Relaxed structures: Sc4Mo4Cr15Co

A second Co atom was put on Cr sites at different distances from the first, in Co-doped ScMoCr4. All runs used one cell of 24 atoms, in which the atoms and the lattice relaxed.

Sc4Mo4Cr15Co (R3m), relaxed in r2SCAN:
{"group": "R3m", "cell": {"a": 9.688, "c": 12.004}, "sites": [["Co", "3a", 0, 0, 0.3717], ["Cr", "9b", 0.0814, 0.1628, 0.5433], ["Cr", "9b", 0.1667, 0.3335, 0.7087], ["Cr", "9b", 0.1673, 0.0837, 0.2067], ["Cr", "18c", 0.0826, 0.4155, 0.5413], ["Mo", "3a", 0, 0, 0.7492], ["Mo", "9b", 0.0021, 0.501, 0.7506], ["Sc", "3a", 0, 0, 0.9983], ["Sc", "9b", 0.0041, 0.502, 0.0016]]}

Sc4Mo4Cr15Co (R3m), relaxed in PBEsol:
{"group": "R3m", "cell": {"a": 9.625, "c": 11.927}, "sites": [["Co", "3a", 0, 0, 0.3723], ["Cr", "9b", 0.0816, 0.1631, 0.5433], ["Cr", "9b", 0.1667, 0.3334, 0.7087], ["Cr", "9b", 0.1671, 0.0835, 0.2069], ["Cr", "18c", 0.0826, 0.4155, 0.5412], ["Mo", "3a", 0, 0, 0.7495], ["Mo", "9b", 0.0017, 0.5008, 0.7505], ["Sc", "3a", 0, 0, 0.9984], ["Sc", "9b", 0.0037, 0.5018, 0.0015]]}

Sc2Mo2Cr7Co (Cmm2), close pair, relaxed in r2SCAN:
{"group": "Cmm2", "cell": {"a": 9.624, "b": 9.812, "c": 6.853}, "sites": [["Co", "4e", 0, 0.3718, 0.6377], ["Cr", "4d", 0.1254, 0, 0.8718], ["Cr", "4d", 0.1263, 0.5, 0.8759], ["Cr", "4e", 0, 0.1263, 0.6181], ["Cr", "8f", 0.1237, 0.2469, 0.3761], ["Cr", "8f", 0.2492, 0.3747, 0.1257], ["Mo", "2a", 0, 0, 0.251], ["Mo", "2b", 0, 0.5, 0.238], ["Mo", "4c", 0.25, 0.25, 0.7498], ["Sc", "4d", 0.2398, 0.5, 0.5015], ["Sc", "4e", 0, 0.2482, 0.9971]]}

Sc2Mo2Cr7Co (Cmm2), close pair, relaxed in PBEsol:
{"group": "Cmm2", "cell": {"a": 9.564, "b": 9.74, "c": 6.815}, "sites": [["Co", "4e", 0, 0.372, 0.6359], ["Cr", "4d", 0.1253, 0, 0.872], ["Cr", "4d", 0.1263, 0.5, 0.8757], ["Cr", "4e", 0, 0.1263, 0.6187], ["Cr", "8f", 0.1239, 0.2473, 0.3758], ["Cr", "8f", 0.2491, 0.3748, 0.1257], ["Mo", "2a", 0, 0, 0.2509], ["Mo", "2b", 0, 0.5, 0.2406], ["Mo", "4c", 0.25, 0.25, 0.7499], ["Sc", "4d", 0.2411, 0.5, 0.5015], ["Sc", "4e", 0, 0.2484, 0.9974]]}

Sc2Mo2Cr7Co (P21), middle pair, relaxed in r2SCAN:
{"group": "P2_1", "cell": {"a": 6.877, "b": 6.836, "c": 6.881, "beta": 90.97}, "sites": [["Co", "2a", 0.3781, 0.631, 0.3714], ["Cr", "2a", 0.1241, 0.6195, 0.6245], ["Cr", "2a", 0.1246, 0.8749, 0.8724], ["Cr", "2a", 0.1248, 0.3745, 0.3814], ["Cr", "2a", 0.1258, 0.1259, 0.1261], ["Cr", "2a", 0.3661, 0.3773, 0.627], ["Cr", "2a", 0.3733, 0.1243, 0.8791], ["Cr", "2a", 0.3781, 0.8782, 0.1239], ["Mo", "2a", 0.0044, 0.2509, 0.7504], ["Mo", "2a", 0.4988, 0.7462, 0.7532], ["Sc", "2a", 0.2485, 0.5022, 0.0082], ["Sc", "2a", 0.2572, 0.9949, 0.5001]]}

Sc2Mo2Cr7Co (P21), middle pair, relaxed in PBEsol:
{"group": "P2_1", "cell": {"a": 6.828, "b": 6.8, "c": 6.834, "beta": 90.93}, "sites": [["Co", "2a", 0.378, 0.6301, 0.8724], ["Cr", "2a", 0.1243, 0.6202, 0.1246], ["Cr", "2a", 0.1245, 0.3744, 0.8809], ["Cr", "2a", 0.1248, 0.875, 0.3726], ["Cr", "2a", 0.1257, 0.1258, 0.626], ["Cr", "2a", 0.3671, 0.3769, 0.1269], ["Cr", "2a", 0.3736, 0.1247, 0.3783], ["Cr", "2a", 0.3779, 0.878, 0.6242], ["Mo", "2a", 0.003, 0.2506, 0.2507], ["Mo", "2a", 0.499, 0.747, 0.2524], ["Sc", "2a", 0.2487, 0.5018, 0.5072], ["Sc", "2a", 0.2563, 0.9955, 0]]}

Sc2Mo2Cr7Co (Pm), far pair, relaxed in r2SCAN:
{"group": "Pm", "cell": {"a": 4.908, "b": 4.816, "c": 6.842, "beta": 91.53}, "sites": [["Co", "1a", 0.7416, 0, 0.63], ["Cr", "1a", 0.2445, 0, 0.6194], ["Cr", "1b", 0.2507, 0.5, 0.1238], ["Cr", "1b", 0.7508, 0.5, 0.1276], ["Cr", "2c", 0.005, 0.2472, 0.3774], ["Cr", "2c", 0.4951, 0.25, 0.876], ["Mo", "1a", 0.4991, 0, 0.2468], ["Mo", "1b", 0.0062, 0.5, 0.749], ["Sc", "1a", 0.9957, 0, 0.9955], ["Sc", "1b", 0.5113, 0.5, 0.5009]]}

Sc2Mo2Cr7Co (Pm), far pair, relaxed in PBEsol:
{"group": "Pm", "cell": {"a": 4.872, "b": 4.785, "c": 6.804, "beta": 91.52}, "sites": [["Co", "1a", 0.7432, 0, 0.6287], ["Cr", "1a", 0.2455, 0, 0.6205], ["Cr", "1b", 0.2506, 0.5, 0.1241], ["Cr", "1b", 0.7505, 0.5, 0.1276], ["Cr", "2c", 0.0048, 0.2476, 0.3773], ["Cr", "2c", 0.4953, 0.2498, 0.8755], ["Mo", "1a", 0.4992, 0, 0.2472], ["Mo", "1b", 0.0047, 0.5, 0.7495], ["Sc", "1a", 0.9958, 0, 0.996], ["Sc", "1b", 0.5103, 0.5, 0.5008]]}
